Relaxed structures: Li

The outermost plane of Li on both faces of a (110) film of Li was replaced by Ca or Ag. The film has 3 atoms in its cell. They relaxed, at the in-plane lattice that an earlier step gave it.

A (110) film of Li, about 7 Å thick, relaxed in PBE (VASP):
3
Lattice="2.977 0 0 -0.9923 2.8067 0 0 0 17.8533" pbc="T T F"
Li 0.992 1.403 6.603
Li 0 0 8.927
Li 0.992 1.403 11.251

A (110) film of Li, about 7 Å thick, relaxed in LDA (SIESTA):
3
Lattice="2.977 0 0 -0.9923 2.8067 0 0 0 17.8533" pbc="T T F"
Li 0.992 1.403 6.692
Li 0 0 8.927
Li 0.992 1.403 11.162

A (110) film of Li, about 7 Å thick, with Ca for the outermost Li, relaxed in PBE (VASP):
3
Lattice="2.977 0 0 -0.9923 2.8067 0 0 0 17.6504" pbc="T T F"
Ca 0.992 1.403 5.913
Li 0 0 8.825
Ca 0.992 1.403 11.738

A (110) film of Li, about 7 Å thick, with Ca for the outermost Li, relaxed in LDA (SIESTA):
3
Lattice="2.977 0 0 -0.9923 2.8067 0 0 0 17.6504" pbc="T T F"
Ca 0.992 1.403 6.14
Li 0 0 8.825
Ca 0.992 1.403 11.51

A (110) film of Li, about 7 Å thick, with Ag for the outermost Li, relaxed in PBE (VASP):
3
Lattice="2.977 0 0 -0.9923 2.8067 0 0 0 17.6504" pbc="T T F"
Ag 0.992 1.403 6.816
Li 0 0 8.825
Ag 0.992 1.403 10.834

A (110) film of Li, about 7 Å thick, with Ag for the outermost Li, relaxed in LDA (SIESTA):
3
Lattice="2.977 0 0 -0.9923 2.8067 0 0 0 17.6504" pbc="T T F"
Ag 0.992 1.403 6.977
Li 0 0 8.825
Ag 0.992 1.403 10.673
